Relaxed structures: In2O3

Biaxial strain was applied to In2O3 in the (11-20) plane. Positive strain is tensile. The atoms and the rest of the lattice relaxed, so that the only stress is the imposed one.

In2O3 (P3121), relaxed in r2SCAN (VASP):
{"group": "P3_121", "cell": {"a": 5.365, "c": 7.389}, "sites": [["In", "6c", 0.0326, 0.346, 0.4038], ["O", "3a", 0, 0.1206, "2/3"], ["O", "6c", 0.2709, 0.7192, 0.8198]]}

In2O3 (P3121), -1% biaxial strain in the (11-20) plane, relaxed in r2SCAN (VASP):
{"group": "C2", "cell": {"a": 9.2, "b": 5.415, "c": 7.316, "beta": 90.0}, "sites": [["In", "4c", 0.0163, 0.6717, 0.2622], ["In", "4c", 0.1563, 0.192, 0.5961], ["In", "4c", 0.1736, 0.141, 0.071], ["O", "2a", 0, 0.8772, 0], ["O", "4c", 0.0615, 0.0595, 0.3332], ["O", "4c", 0.1342, 0.414, 0.8482], ["O", "4c", 0.1404, 0.5895, 0.515], ["O", "4c", 0.2255, 0.4937, 0.1814]]}

In2O3 (P3121), -1% biaxial strain in the (11-20) plane, relaxed in PBEsol (VASP):
{"group": "C2", "cell": {"a": 9.2, "b": 5.416, "c": 7.297, "beta": 90.0}, "sites": [["In", "4c", 0.0165, 0.6718, 0.262], ["In", "4c", 0.1562, 0.1923, 0.5959], ["In", "4c", 0.1737, 0.1408, 0.0712], ["O", "2a", 0, 0.8772, 0], ["O", "4c", 0.0615, 0.0594, 0.3332], ["O", "4c", 0.1345, 0.4139, 0.848], ["O", "4c", 0.1402, 0.589, 0.5148], ["O", "4c", 0.2254, 0.4943, 0.1811]]}

In2O3 (P3121), -0.5% biaxial strain in the (11-20) plane, relaxed in r2SCAN (VASP):
{"group": "C2", "cell": {"a": 9.246, "b": 5.39, "c": 7.353, "beta": 90.0}, "sites": [["In", "4c", 0.0163, 0.6711, 0.2625], ["In", "4c", 0.1565, 0.1906, 0.5962], ["In", "4c", 0.1733, 0.1407, 0.0708], ["O", "2a", 0, 0.8782, 0], ["O", "4c", 0.0609, 0.0599, 0.3333], ["O", "4c", 0.1348, 0.4151, 0.8476], ["O", "4c", 0.1404, 0.5891, 0.5143], ["O", "4c", 0.2248, 0.4944, 0.1808]]}

In2O3 (P3121), -0.5% biaxial strain in the (11-20) plane, relaxed in PBEsol (VASP):
{"group": "C2", "cell": {"a": 9.246, "b": 5.39, "c": 7.334, "beta": 90.0}, "sites": [["In", "4c", 0.0165, 0.6711, 0.2623], ["In", "4c", 0.1564, 0.1909, 0.596], ["In", "4c", 0.1734, 0.1405, 0.071], ["O", "2a", 0, 0.8782, 0], ["O", "4c", 0.061, 0.0599, 0.3333], ["O", "4c", 0.1352, 0.415, 0.8473], ["O", "4c", 0.1401, 0.5886, 0.514], ["O", "4c", 0.2247, 0.495, 0.1806]]}

In2O3 (P3121), +0.5% biaxial strain in the (11-20) plane, relaxed in r2SCAN (VASP):
{"group": "C2", "cell": {"a": 9.339, "b": 5.34, "c": 7.427, "beta": 90.0}, "sites": [["In", "4c", 0.0164, 0.6696, 0.2632], ["In", "4c", 0.1569, 0.188, 0.5963], ["In", "4c", 0.1727, 0.14, 0.0701], ["O", "2a", 0, 0.8805, 0], ["O", "4c", 0.0597, 0.0607, 0.3334], ["O", "4c", 0.1361, 0.4174, 0.8462], ["O", "4c", 0.1404, 0.5883, 0.5129], ["O", "4c", 0.2234, 0.4958, 0.1797]]}

In2O3 (P3121), +0.5% biaxial strain in the (11-20) plane, relaxed in PBEsol (VASP):
{"group": "C2", "cell": {"a": 9.339, "b": 5.34, "c": 7.407, "beta": 90.0}, "sites": [["In", "4c", 0.0165, 0.6696, 0.263], ["In", "4c", 0.1568, 0.1882, 0.5961], ["In", "4c", 0.1727, 0.1397, 0.0703], ["O", "2a", 0, 0.8802, 0], ["O", "4c", 0.0598, 0.0609, 0.3334], ["O", "4c", 0.1364, 0.4171, 0.8459], ["O", "4c", 0.1401, 0.5879, 0.5125], ["O", "4c", 0.2234, 0.4964, 0.1794]]}

In2O3 (P3121), +1% biaxial strain in the (11-20) plane, relaxed in r2SCAN (VASP):
{"group": "C2", "cell": {"a": 9.386, "b": 5.316, "c": 7.463, "beta": 90.0}, "sites": [["In", "4c", 0.0164, 0.6688, 0.2636], ["In", "4c", 0.157, 0.1867, 0.5963], ["In", "4c", 0.1724, 0.1396, 0.0698], ["O", "2a", 0, 0.8816, 0], ["O", "4c", 0.0591, 0.0612, 0.3335], ["O", "4c", 0.1367, 0.4186, 0.8455], ["O", "4c", 0.1405, 0.5879, 0.5121], ["O", "4c", 0.2228, 0.4965, 0.1791]]}

In2O3 (P3121), +1% biaxial strain in the (11-20) plane, relaxed in PBEsol (VASP):
{"group": "C2", "cell": {"a": 9.386, "b": 5.315, "c": 7.444, "beta": 90.0}, "sites": [["In", "4c", 0.0165, 0.6688, 0.2634], ["In", "4c", 0.1569, 0.1868, 0.5961], ["In", "4c", 0.1724, 0.1394, 0.07], ["O", "2a", 0, 0.8812, 0], ["O", "4c", 0.0592, 0.0614, 0.3334], ["O", "4c", 0.1371, 0.4182, 0.8452], ["O", "4c", 0.1402, 0.5876, 0.5118], ["O", "4c", 0.2227, 0.4971, 0.1787]]}

In2O3 (P3121), +1% biaxial strain in the (11-20) plane, other dimensions held, relaxed in r2SCAN (VASP):
{"group": "C2", "cell": {"a": 9.386, "b": 5.365, "c": 7.463, "beta": 90.0}, "sites": [["In", "4c", 0.0162, 0.6696, 0.2634], ["In", "4c", 0.1569, 0.1878, 0.5964], ["In", "4c", 0.1726, 0.1402, 0.07], ["O", "2a", 0, 0.8818, 0], ["O", "4c", 0.0591, 0.06, 0.3334], ["O", "4c", 0.1366, 0.4182, 0.8448], ["O", "4c", 0.1405, 0.587, 0.5114], ["O", "4c", 0.2228, 0.4962, 0.1782]]}

In2O3 (P3121), +1% biaxial strain in the (11-20) plane, other dimensions held, relaxed in PBEsol (VASP):
{"group": "C2", "cell": {"a": 9.386, "b": 5.365, "c": 7.444, "beta": 90.0}, "sites": [["In", "4c", 0.0163, 0.6696, 0.2632], ["In", "4c", 0.1568, 0.188, 0.5962], ["In", "4c", 0.1727, 0.14, 0.0702], ["O", "2a", 0, 0.8815, 0], ["O", "4c", 0.0592, 0.0602, 0.3334], ["O", "4c", 0.137, 0.4179, 0.8445], ["O", "4c", 0.1402, 0.5866, 0.5111], ["O", "4c", 0.2227, 0.4969, 0.1779]]}
